Trigonal Ag2Au7Sn2Bi from first principles

Ag2Au7Sn2Bi was built from Ag2Cu7Sn2Sb (P3m1; itself made from Cu3Sn by substitution) by replacing Sb by Bi, then replacing Cu by Au.

PBE: plane-wave DFT (VASP), gave the structure

Computing times, on virtual CPUs of a shared server
Method | k-points | One run
PBE (VASP) | 8×8×3 | not given
r2SCAN (GPAW) | 8×8×3 | 13 min on 8 CPUs
One run is the wall time to compute the 12-atom cell from scratch, at fixed geometry with those k-points, plus any analysis of its bands, orbitals and charges, which differs between methods.

A machine-learned potential finds that this structure, once disturbed, distorts and gains at least 33 meV per atom. The density of states is a broadened average over interpolated bands, and can be 20% or more from the value at the Fermi level itself.

The crystal is trigonal (P3m1). Its primitive cell in fractional coordinates:
a, b, c = 4.828, 4.828, 12.016 Å; α, β, γ = 90°, 90°, 120°
Au 0.3333 0.6667 0.8372
Au 0 0 0.7443
Au 0.6667 0.3333 0.8995
Au 0.6667 0.3333 0.4105
Au 0.3333 0.6667 0.589
Au 0.3333 0.6667 0.101
Au 0 0 0.2554
Ag 0 0 0.5
Ag 0.6667 0.3333 0.1633
Sn 0.6667 0.3333 0.6562
Sn 0.3333 0.6667 0.3427
Bi 0 0 0.001

Method | Formation energy (eV/atom) | Volume per atom (Å³) | Density of states within 0.4 eV of E_F (states/eV per atom)
PBE | −0.029 | 20.22 | 0.27

It has no band gap in PBE. The machine-learned potential SevenNet-0 has no result, as it relaxes the crystal to another structure.